C11H24Cl6Tl2Te2 (P-1)

This crystal was built from C11H24Cl6Ga2Te2 (P-1) by replacing Ga by Tl.

Structure relaxed by HSE06+D3 in the program VASP. Relaxed separately: r2SCAN+D3(BJ) (our DFT code).

Computing times, on virtual CPUs of a shared AMD EPYC server
Method | k-points | One run
HSE06+D3 (VASP) | 3×2×2 | not given
r2SCAN+D3(BJ) (our DFT code) | 3×2×2 | 3 min on 4 CPUs
TM (VASP) | 3×2×2 | not given
r2SCAN+D3(BJ)-ATM (our DFT code) | 3×2×2 | 44 s on 6 CPUs
DD-RSH-CAM (VASP) | 2×1×1 | not given
One run is the wall time to compute the 90-atom cell from scratch, at fixed geometry with those k-points, plus any analysis of its bands, orbitals and charges, which differs between methods. One run of DD-RSH-CAM (VASP) leaves out the run for its permittivity. Semilocal runs correct the energies, forces and stresses of HSE06+D3 (VASP) for a coarse k-mesh, and a single run's time leaves them out.

Spin-orbit coupling is left out of the properties listed below, though the crystal holds Te and Tl. The formation energy's elemental references include diamond-cubic C. HSE06+D3 (VASP): In tests on layered crystals, this functional mostly had a layer's own lattice within 1%, but put the layers 2 to 3% too far apart. The HSE06+D3 k-mesh is coarse, which can put its gap about 0.05 eV off.

Property | Method and value
Band gap (eV) | HSE06+D3 gives 3.56, r2SCAN+D3(BJ) gives 2.74
Formation energy (eV/atom) | r2SCAN+D3(BJ) gives −0.308
Volume per atom (Å³) | HSE06+D3 gives 13.81, r2SCAN+D3(BJ) gives 13.57
Harmonic-mean electron mass (m_e) | HSE06+D3 gives 1.792, r2SCAN+D3(BJ) gives 1.887

In HSE06+D3 the gap is nearly direct; the valence edge is mainly Te p and Cl p; the conduction edge is mainly Tl s, Cl p and Te p. The hybrid DD-RSH-CAM in the program VASP disagrees on the band gap, giving 5.00 eV.

At 0 K, the machine-learned potential PET-MAD-S 1.6+D3(BJ) finds almost no stiffness against one strain.

The crystal is triclinic (P-1). Its primitive cell in extended XYZ format, in Å:
90
Lattice="6.5871 -0.0795 0.0216 1.3062 13.0703 -0.1007 0.4147 1.3884 14.412" pbc="T T T"
H 1.03 8.49 3.275
H 7.278 5.89 11.058
H 5.953 8.636 3.821
H 2.355 5.743 10.512
H 6.29 7.795 2.301
H 2.018 6.584 12.032
H 7.136 5.946 6.134
H 1.172 8.433 8.199
H 6.426 7.553 6.04
H 1.882 6.826 8.293
H 1.525 7.406 5.564
H 6.783 6.973 8.769
H 5.26 5.006 4.581
H 3.048 9.374 9.752
H 4.923 5.852 3.057
H 3.385 8.528 11.276
H 4.573 6.625 4.608
H 3.735 7.754 9.725
H 1.679 4.017 5.431
H 6.629 10.362 8.902
H 6.812 3.49 4.534
H 1.496 10.89 9.799
H 3.096 2.697 3.855
H 5.212 11.683 10.478
H 1.687 2.294 2.885
H 6.62 12.085 11.448
H 0.675 1.038 4.785
H 7.633 13.341 9.548
H 2.014 1.524 5.842
H 6.294 12.856 8.491
H 6.638 0.188 2.697
H 1.67 14.191 11.635
H 7.675 11.789 3.559
H 0.633 2.59 10.774
H 7.58 11.737 1.798
H 0.728 2.643 12.535
H 4.278 10.131 2.435
H 4.03 4.248 11.898
H 2.737 9.954 1.621
H 5.571 4.425 12.712
H 2.788 9.927 3.382
H 5.52 4.453 10.951
H 2.163 0.541 1.302
H 6.145 13.838 13.031
H 3.109 12.106 0.355
H 5.199 2.273 13.978
H 4.67 12.306 1.142
H 3.638 2.073 13.191
C 6.634 6.65 4.128
C 1.674 7.73 10.205
C 6.635 7.938 3.325
C 1.673 6.442 11.008
C 7.123 6.867 5.549
C 1.185 7.512 8.784
C 5.28 5.975 4.081
C 3.028 8.405 10.252
C 1.3 3.732 4.448
C 7.008 10.647 9.885
C 2.021 2.513 3.903
C 6.287 11.866 10.43
C 1.724 1.332 4.808
C 6.584 13.047 9.525
C 2.991 11.898 2.471
C 5.317 2.482 11.862
C 1.53 12.262 2.621
C 6.778 2.117 11.712
C 3.22 10.396 2.496
C 5.087 3.983 11.837
C 3.606 12.53 1.235
C 4.702 1.849 13.098
Cl 5.893 7.082 14.039
Cl 2.415 7.297 0.294
Cl 5.215 2.584 2.031
Cl 3.093 11.796 12.302
Cl 2.155 4.369 14.099
Cl 6.153 10.01 0.233
Cl 3.405 12.396 8.306
Cl 4.903 1.984 6.026
Cl 7.201 10.806 6.087
Cl 1.107 3.573 8.246
Cl 3.916 8.874 6.473
Cl 4.391 5.506 7.86
Tl 6.781 4.223 1.05
Tl 1.526 10.157 13.283
Tl 3.055 11.132 6.222
Tl 5.253 3.247 8.11
Te 1.596 5.443 3.192
Te 6.712 8.936 11.141
Te 4.188 12.681 4.163
Te 4.12 1.698 10.169